Monoclinic Cs3BrCl2 from first principles

Cs3BrCl2 was built from Cs3BrI2 (C2/m; itself made from CsI by substitution) by replacing I by Cl.

We optimised the atoms and lattice with plane-wave PBEsol in GPAW, keeping the symmetry. We then ran the hybrid HSE06 (VASP) on the result. For comparison we relaxed it with the machine-learned potential PET-OMat-S.

Computing times, on virtual CPUs of a shared server
Method | k-points | One run
PBEsol (GPAW) | 4×4×4 | 5.2 min on 4 CPUs
HSE06 (VASP) | 2×2×2 | not given
PET-OMat-S | n/a | under 1 s on 1 CPU
One run is the wall time to compute the 12-atom cell from scratch, at fixed geometry with those k-points, plus any analysis of its bands, orbitals and charges, which differs between methods.

The formation energy's elemental references include the Br2 molecule.

Monoclinic, C2/m (No. 12), with a = 17.505 Å, b = 5.836 Å, c = 10.115 Å, β = 125.2°
Br 4i (0.6672, 0, 0.0003)
Cl 2d (0, 1/2, 1/2), 4i (0.1668, 0, 0.5001), 2a (0, 0, 0)
Cs 4i (0.2505, 0, 0.2580), 4i (0.0784, 0, 0.7428), 4i (0.5843, 0, 0.2534)

Property | Method and value
Band gap (eV) | PBEsol gives 4.85, HSE06 gives 6.28
Formation energy (eV/atom) | PBEsol gives −1.975, PET-OMat-S gives −2.006
Volume per atom (Å³) | PBEsol gives 35.16, PET-OMat-S gives 39.00
Bulk modulus (GPa) | PET-OMat-S gives 14
Harmonic-mean electron mass (m_e) | PBEsol gives 0.321

In PBEsol the gap is direct; the valence edge is mainly Br p and Cl p.

At 0 K, PET-OMat-S finds no imaginary vibration in a supercell of 24 atoms.